Relaxed structures: SnSiGe2

The amount of As in SnSiGe2 was varied, by putting it in place of one Ge atom (site 4 of 6) in cells of 24 and 12 atoms. In each cell the atoms and the lattice relaxed.

SnSiGe2 (Pmm2), relaxed in r2SCAN (VASP):
{"group": "Pmm2", "cell": {"a": 4.125, "b": 4.137, "c": 17.537}, "sites": [["Ge", "1a", 0, 0, 0.1655], ["Ge", "1a", 0, 0, 0.8322], ["Ge", "1b", 0, 0.5, 0.0866], ["Ge", "1b", 0, 0.5, 0.7529], ["Ge", "1c", 0.5, 0, 0.5951], ["Ge", "1d", 0.5, 0.5, 0.6737], ["Si", "1b", 0, 0.5, 0.4167], ["Si", "1c", 0.5, 0, 0.2411], ["Si", "1c", 0.5, 0, 0.9079], ["Sn", "1a", 0, 0, 0.5039], ["Sn", "1d", 0.5, 0.5, 0.329], ["Sn", "1d", 0.5, 0.5, 0.9955]]}

SnSiGe2 (Pmm2), relaxed in PBEsol (VASP):
{"group": "Pmm2", "cell": {"a": 4.115, "b": 4.139, "c": 17.481}, "sites": [["Ge", "1a", 0, 0, 0.1653], ["Ge", "1a", 0, 0, 0.8322], ["Ge", "1b", 0, 0.5, 0.0867], ["Ge", "1b", 0, 0.5, 0.7532], ["Ge", "1c", 0.5, 0, 0.5955], ["Ge", "1d", 0.5, 0.5, 0.6738], ["Si", "1b", 0, 0.5, 0.4168], ["Si", "1c", 0.5, 0, 0.241], ["Si", "1c", 0.5, 0, 0.9079], ["Sn", "1a", 0, 0, 0.5038], ["Sn", "1d", 0.5, 0.5, 0.3287], ["Sn", "1d", 0.5, 0.5, 0.9953]]}

SnSiGe2 (Pmm2), relaxed in PBE (CP2K):
{"group": "Pmm2", "cell": {"a": 4.183, "b": 4.212, "c": 17.79}, "sites": [["Ge", "1a", 0, 0, 0.1656], ["Ge", "1a", 0, 0, 0.8326], ["Ge", "1b", 0, 0.5, 0.0867], ["Ge", "1b", 0, 0.5, 0.7533], ["Ge", "1c", 0.5, 0, 0.595], ["Ge", "1d", 0.5, 0.5, 0.6736], ["Si", "1b", 0, 0.5, 0.4165], ["Si", "1c", 0.5, 0, 0.2414], ["Si", "1c", 0.5, 0, 0.9083], ["Sn", "1a", 0, 0, 0.5031], ["Sn", "1d", 0.5, 0.5, 0.3286], ["Sn", "1d", 0.5, 0.5, 0.9952]]}

As substituting for Ge (site 4 of 6) in SnSiGe2 (Pmm2), 8.33% As, relaxed in r2SCAN (VASP):
24
Lattice="-4.1452 4.1722 0 -4.1452 -4.1722 0 4.1452 0 17.4699" pbc="T T T"
Ge -4.15 -2.086 1.509
Ge -4.141 2.086 1.509
Ge -4.145 0 2.885
Ge 0 0 2.885
Si -6.218 0.003 4.209
Si -2.073 -0.003 4.209
Sn -2.073 -2.086 5.745
Sn -2.073 2.086 5.738
Si -4.15 -2.086 7.284
Si -4.14 2.086 7.284
Sn -4.145 0 8.804
Sn 0 0 8.804
Ge -2.073 0.033 10.402
Ge 2.073 -0.033 10.402
As -2.073 -2.086 11.768
Ge -2.073 2.086 11.772
Ge 0.031 -2.086 13.169
Ge -0.031 2.086 13.169
Ge -4.145 0 14.541
Ge 0 0 14.541
Si -2.073 0.01 15.855
Si 2.073 -0.01 15.855
Sn -2.073 -2.086 17.375
Sn -2.073 2.086 17.392

As substituting for Ge (site 4 of 6) in SnSiGe2 (Pmm2), 8.33% As, relaxed in PBEsol (VASP):
24
Lattice="-4.1374 4.1687 0 -4.1374 -4.1687 0 4.1374 0 17.4148" pbc="T T T"
Ge -4.144 -2.084 1.505
Ge -4.131 2.084 1.505
Ge -4.137 0 2.874
Ge 0 0 2.874
Si -6.206 0.004 4.194
Si -2.069 -0.004 4.194
Sn -2.069 -2.084 5.727
Sn -2.069 2.084 5.714
Si -4.145 -2.084 7.259
Si -4.13 2.084 7.259
Sn -4.137 0 8.774
Sn 0 0 8.774
Ge -2.069 0.033 10.37
Ge 2.069 -0.033 10.37
As -2.069 -2.084 11.731
Ge -2.069 2.084 11.737
Ge 0.029 -2.084 13.136
Ge -0.029 2.084 13.136
Ge -4.137 0 14.497
Ge 0 0 14.497
Si -2.069 0.014 15.805
Si 2.069 -0.014 15.805
Sn -2.069 -2.084 17.315
Sn -2.069 2.084 17.339

As substituting for Ge (site 4 of 6) in SnSiGe2 (Pmm2), 8.33% As, relaxed in PBE (CP2K):
24
Lattice="-4.2084 4.2314 0 -4.2084 -4.2314 0 4.2084 0 17.7775" pbc="T T T"
Ge -4.213 -2.116 1.54
Ge -4.204 2.116 1.54
Ge -4.208 0 2.946
Ge 0 0 2.946
Si -6.313 0.003 4.287
Si -2.104 -0.003 4.287
Sn -2.104 -2.116 5.842
Sn -2.104 2.116 5.832
Si -4.215 -2.116 7.398
Si -4.202 2.116 7.398
Sn -4.208 0 8.939
Sn 0 0 8.939
Ge -2.104 0.032 10.567
Ge 2.104 -0.032 10.567
As -2.104 -2.116 11.968
Ge -2.104 2.116 11.978
Ge 0.023 -2.116 13.409
Ge -0.023 2.116 13.409
Ge -4.208 0 14.814
Ge 0 0 14.814
Si -2.104 0.011 16.147
Si 2.104 -0.011 16.147
Sn -2.104 -2.116 17.689
Sn -2.104 2.116 17.707

As substituting for Ge (site 4 of 6) in SnSiGe2 (Pmm2), 16.7% As, relaxed in r2SCAN (VASP):
12
Lattice="4.1942 0 0 0 4.2036 0 0 0 17.2336" pbc="T T T"
Ge 0 2.102 1.477
Ge 0 0 2.846
Si 2.097 0 4.144
Sn 2.097 2.102 5.666
Si 0 2.102 7.192
Sn 0 0 8.702
Ge 2.097 0 10.284
As 2.097 2.102 11.628
Ge 0 2.102 12.99
Ge 0 0 14.336
Si 2.097 0 15.617
Sn 2.097 2.102 17.136

As substituting for Ge (site 4 of 6) in SnSiGe2 (Pmm2), 16.7% As, relaxed in PBEsol (VASP):
12
Lattice="4.1912 0 0 0 4.1944 0 0 0 17.169" pbc="T T T"
Ge 0 2.097 1.474
Ge 0 0 2.837
Si 2.096 0 4.124
Sn 2.096 2.097 5.641
Si 0 2.097 7.16
Sn 0 0 8.668
Ge 2.096 0 10.239
As 2.096 2.097 11.586
Ge 0 2.097 12.95
Ge 0 0 14.289
Si 2.096 0 15.559
Sn 2.096 2.097 17.073

As substituting for Ge (site 4 of 6) in SnSiGe2 (Pmm2), 16.7% As, relaxed in PBE (CP2K):
12
Lattice="4.2346 0 0 0 4.2775 0 0 0 17.5931" pbc="T T T"
Ge 0 2.139 1.519
Ge 0 0 2.904
Si 2.117 0 4.242
Sn 2.117 2.139 5.778
Si 0 2.139 7.335
Sn 0 0 8.86
Ge 2.117 0 10.482
As 2.117 2.139 11.86
Ge 0 2.139 13.275
Ge 0 0 14.636
Si 2.117 0 15.966
Sn 2.117 2.139 17.499
